Relaxed structures: FeB4O7

In FeB4O7, one Fe atom in 4 was replaced by Al, Mn or Cu. All runs used one cell of 48 atoms, in which the atoms and the lattice relaxed.

FeB4O7 (Cmcm), spin-polarized, relaxed in r2SCAN+rVV10:
{"group": "Cmcm", "cell": {"a": 10.808, "b": 6.547, "c": 5.172}, "sites": [["B", "8e", 0.2044, 0.5, 0], ["B", "8g", 0.1185, 0.1981, 0.75], ["Fe", "4c", 0, 0.2221, 0.25], ["O", "4c", 0, 0.0864, 0.75], ["O", "8g", 0.218, 0.0249, 0.75], ["O", "16h", 0.1299, 0.3194, 0.5222]]}

Al substituting for Fe in FeB4O7 (Cmcm), 1 in 4, spin-polarized, relaxed in r2SCAN:
{"group": "Imm2", "cell": {"a": 10.358, "b": 10.851, "c": 6.455}, "sites": [["Al", "2a", 0, 0, 0.1409], ["B", "4d", 0, 0.1201, 0.5622], ["B", "4d", 0, 0.3824, 0.0695], ["B", "8e", 0.122, 0.2023, 0.8718], ["B", "8e", 0.1271, 0.2974, 0.3753], ["B", "8e", 0.2492, 0.1157, 0.185], ["Fe", "2b", 0, 0.5, 0.6387], ["Fe", "4c", 0.2467, 0.5, 0.127], ["O", "2a", 0, 0, 0.4358], ["O", "2b", 0, 0.5, 0.96], ["O", "4c", 0.2486, 0, 0.2969], ["O", "4d", 0, 0.2206, 0.4018], ["O", "4d", 0, 0.2795, 0.8958], ["O", "8e", 0.1118, 0.1276, 0.6904], ["O", "8e", 0.113, 0.3675, 0.1907], ["O", "8e", 0.1281, 0.1226, 0.0617], ["O", "8e", 0.1414, 0.3718, 0.5547], ["O", "8e", 0.2481, 0.2789, 0.85]]}

Al substituting for Fe in FeB4O7 (Cmcm), 1 in 4, spin-polarized, relaxed in PBEsol:
{"group": "Imm2", "cell": {"a": 10.346, "b": 10.841, "c": 6.447}, "sites": [["Al", "2a", 0, 0, 0.1414], ["B", "4d", 0, 0.1195, 0.5625], ["B", "4d", 0, 0.3829, 0.0672], ["B", "8e", 0.1222, 0.2022, 0.8723], ["B", "8e", 0.1268, 0.2977, 0.3752], ["B", "8e", 0.249, 0.1162, 0.1865], ["Fe", "2b", 0, 0.5, 0.6291], ["Fe", "4c", 0.2463, 0.5, 0.1227], ["O", "2a", 0, 0, 0.4361], ["O", "2b", 0, 0.5, 0.9551], ["O", "4c", 0.2482, 0, 0.2991], ["O", "4d", 0, 0.2207, 0.4012], ["O", "4d", 0, 0.2792, 0.8958], ["O", "8e", 0.1125, 0.127, 0.6906], ["O", "8e", 0.1134, 0.3685, 0.1904], ["O", "8e", 0.1283, 0.1228, 0.0627], ["O", "8e", 0.1408, 0.3721, 0.5564], ["O", "8e", 0.2483, 0.2788, 0.8513]]}

Al substituting for Fe in FeB4O7 (Cmcm), 1 in 4, spin-polarized, relaxed in r2SCAN+rVV10:
{"group": "Imm2", "cell": {"a": 10.34, "b": 10.836, "c": 6.435}, "sites": [["Al", "2a", 0, 0, 0.1403], ["B", "4d", 0, 0.1199, 0.5616], ["B", "4d", 0, 0.3825, 0.0685], ["B", "8e", 0.1221, 0.2023, 0.8719], ["B", "8e", 0.127, 0.2974, 0.3753], ["B", "8e", 0.2493, 0.1156, 0.1858], ["Fe", "2b", 0, 0.5, 0.6376], ["Fe", "4c", 0.2467, 0.5, 0.1279], ["O", "2a", 0, 0, 0.435], ["O", "2b", 0, 0.5, 0.9587], ["O", "4c", 0.2485, 0, 0.2982], ["O", "4d", 0, 0.2206, 0.4012], ["O", "4d", 0, 0.2796, 0.895], ["O", "8e", 0.112, 0.1275, 0.69], ["O", "8e", 0.1131, 0.3676, 0.1902], ["O", "8e", 0.128, 0.1226, 0.062], ["O", "8e", 0.1412, 0.372, 0.5551], ["O", "8e", 0.2481, 0.279, 0.8507]]}

Mn substituting for Fe in FeB4O7 (Cmcm), 1 in 4, spin-polarized, relaxed in r2SCAN:
{"group": "Imm2", "cell": {"a": 10.367, "b": 10.838, "c": 6.582}, "sites": [["B", "4d", 0, 0.118, 0.5758], ["B", "4d", 0, 0.3816, 0.0741], ["B", "8e", 0.1246, 0.2956, 0.375], ["B", "8e", 0.1255, 0.2053, 0.8746], ["B", "8e", 0.2498, 0.3808, 0.6758], ["Fe", "2b", 0, 0.5, 0.6541], ["Fe", "4c", 0.2494, 0, 0.5956], ["Mn", "2a", 0, 0, 0.1496], ["O", "2a", 0, 0, 0.4676], ["O", "2b", 0, 0.5, 0.9628], ["O", "4c", 0.2483, 0, 0.286], ["O", "4d", 0, 0.2179, 0.4004], ["O", "4d", 0, 0.2827, 0.9007], ["O", "8e", 0.1137, 0.3702, 0.1952], ["O", "8e", 0.1139, 0.1307, 0.6955], ["O", "8e", 0.136, 0.3699, 0.5553], ["O", "8e", 0.1371, 0.1318, 0.0545], ["O", "8e", 0.2498, 0.2175, 0.3492]]}

Mn substituting for Fe in FeB4O7 (Cmcm), 1 in 4, spin-polarized, relaxed in PBEsol:
{"group": "Imm2", "cell": {"a": 10.353, "b": 10.851, "c": 6.548}, "sites": [["B", "4d", 0, 0.1182, 0.5723], ["B", "4d", 0, 0.382, 0.0697], ["B", "8e", 0.1248, 0.2957, 0.3745], ["B", "8e", 0.1255, 0.2049, 0.875], ["B", "8e", 0.2497, 0.3815, 0.6792], ["Fe", "2b", 0, 0.5, 0.6418], ["Fe", "4c", 0.2496, 0, 0.6071], ["Mn", "2a", 0, 0, 0.1477], ["O", "2a", 0, 0, 0.4639], ["O", "2b", 0, 0.5, 0.958], ["O", "4c", 0.2494, 0, 0.2906], ["O", "4d", 0, 0.2182, 0.3988], ["O", "4d", 0, 0.2816, 0.8998], ["O", "8e", 0.114, 0.3707, 0.1933], ["O", "8e", 0.1142, 0.1302, 0.6938], ["O", "8e", 0.1355, 0.3702, 0.5565], ["O", "8e", 0.137, 0.1307, 0.0557], ["O", "8e", 0.2498, 0.2184, 0.3499]]}

Mn substituting for Fe in FeB4O7 (Cmcm), 1 in 4, spin-polarized, relaxed in r2SCAN+rVV10:
{"group": "Imm2", "cell": {"a": 10.346, "b": 10.822, "c": 6.566}, "sites": [["B", "4d", 0, 0.1179, 0.5752], ["B", "4d", 0, 0.3817, 0.0736], ["B", "8e", 0.1246, 0.2955, 0.3751], ["B", "8e", 0.1254, 0.2054, 0.8746], ["B", "8e", 0.2498, 0.3809, 0.6763], ["Fe", "2b", 0, 0.5, 0.6538], ["Fe", "4c", 0.2494, 0, 0.5963], ["Mn", "2a", 0, 0, 0.149], ["O", "2a", 0, 0, 0.4667], ["O", "2b", 0, 0.5, 0.9621], ["O", "4c", 0.2483, 0, 0.2867], ["O", "4d", 0, 0.2177, 0.3998], ["O", "4d", 0, 0.2828, 0.9], ["O", "8e", 0.114, 0.3703, 0.1949], ["O", "8e", 0.1141, 0.1307, 0.6952], ["O", "8e", 0.1358, 0.3699, 0.5556], ["O", "8e", 0.1369, 0.1318, 0.0548], ["O", "8e", 0.2498, 0.2174, 0.3498]]}

Cu substituting for Fe in FeB4O7 (Cmcm), 1 in 4, spin-polarized, relaxed in r2SCAN:
{"group": "Imm2", "cell": {"a": 10.327, "b": 10.828, "c": 6.547}, "sites": [["B", "4d", 0, 0.116, 0.5712], ["B", "4d", 0, 0.3815, 0.0734], ["B", "8e", 0.1242, 0.2957, 0.3765], ["B", "8e", 0.1255, 0.2041, 0.8758], ["B", "8e", 0.2493, 0.1182, 0.1792], ["Cu", "2a", 0, 0, 0.1036], ["Fe", "2b", 0, 0.5, 0.6531], ["Fe", "4c", 0.248, 0, 0.5974], ["O", "2a", 0, 0, 0.4626], ["O", "2b", 0, 0.5, 0.9614], ["O", "4c", 0.249, 0.5, 0.7908], ["O", "4d", 0, 0.2194, 0.4011], ["O", "4d", 0, 0.2819, 0.9012], ["O", "8e", 0.1142, 0.3712, 0.1954], ["O", "8e", 0.1143, 0.1299, 0.6949], ["O", "8e", 0.1361, 0.3707, 0.5574], ["O", "8e", 0.1364, 0.1302, 0.0567], ["O", "8e", 0.2496, 0.2182, 0.3514]]}

Cu substituting for Fe in FeB4O7 (Cmcm), 1 in 4, spin-polarized, relaxed in PBEsol:
{"group": "Imm2", "cell": {"a": 10.32, "b": 10.837, "c": 6.516}, "sites": [["B", "4d", 0, 0.1162, 0.5683], ["B", "4d", 0, 0.3819, 0.0692], ["B", "8e", 0.1244, 0.2959, 0.3758], ["B", "8e", 0.1256, 0.2035, 0.8766], ["B", "8e", 0.2495, 0.118, 0.1821], ["Cu", "2a", 0, 0, 0.1078], ["Fe", "2b", 0, 0.5, 0.6423], ["Fe", "4c", 0.2477, 0, 0.6052], ["O", "2a", 0, 0, 0.4592], ["O", "2b", 0, 0.5, 0.9561], ["O", "4c", 0.2479, 0.5, 0.7951], ["O", "4d", 0, 0.2197, 0.3992], ["O", "4d", 0, 0.2809, 0.9007], ["O", "8e", 0.1145, 0.372, 0.1938], ["O", "8e", 0.1146, 0.1295, 0.6932], ["O", "8e", 0.1352, 0.371, 0.5587], ["O", "8e", 0.1369, 0.1294, 0.0576], ["O", "8e", 0.2494, 0.2189, 0.352]]}

Cu substituting for Fe in FeB4O7 (Cmcm), 1 in 4, spin-polarized, relaxed in r2SCAN+rVV10:
{"group": "Imm2", "cell": {"a": 10.307, "b": 10.812, "c": 6.529}, "sites": [["B", "4d", 0, 0.1184, 0.3229], ["B", "4d", 0, 0.384, 0.8203], ["B", "8e", 0.1243, 0.2044, 0.6266], ["B", "8e", 0.1254, 0.2959, 0.1257], ["B", "8e", 0.2492, 0.3818, 0.4298], ["Cu", "2b", 0, 0.5, 0.3531], ["Fe", "2a", 0, 0, 0.9025], ["Fe", "4c", 0.2482, 0.5, 0.8483], ["O", "2a", 0, 0, 0.2108], ["O", "2b", 0, 0.5, 0.711], ["O", "4c", 0.2491, 0, 0.0416], ["O", "4d", 0, 0.2179, 0.1504], ["O", "4d", 0, 0.2808, 0.6506], ["O", "8e", 0.1145, 0.1289, 0.4451], ["O", "8e", 0.1145, 0.3702, 0.9446], ["O", "8e", 0.1359, 0.3699, 0.3072], ["O", "8e", 0.136, 0.1293, 0.8076], ["O", "8e", 0.2496, 0.282, 0.602]]}
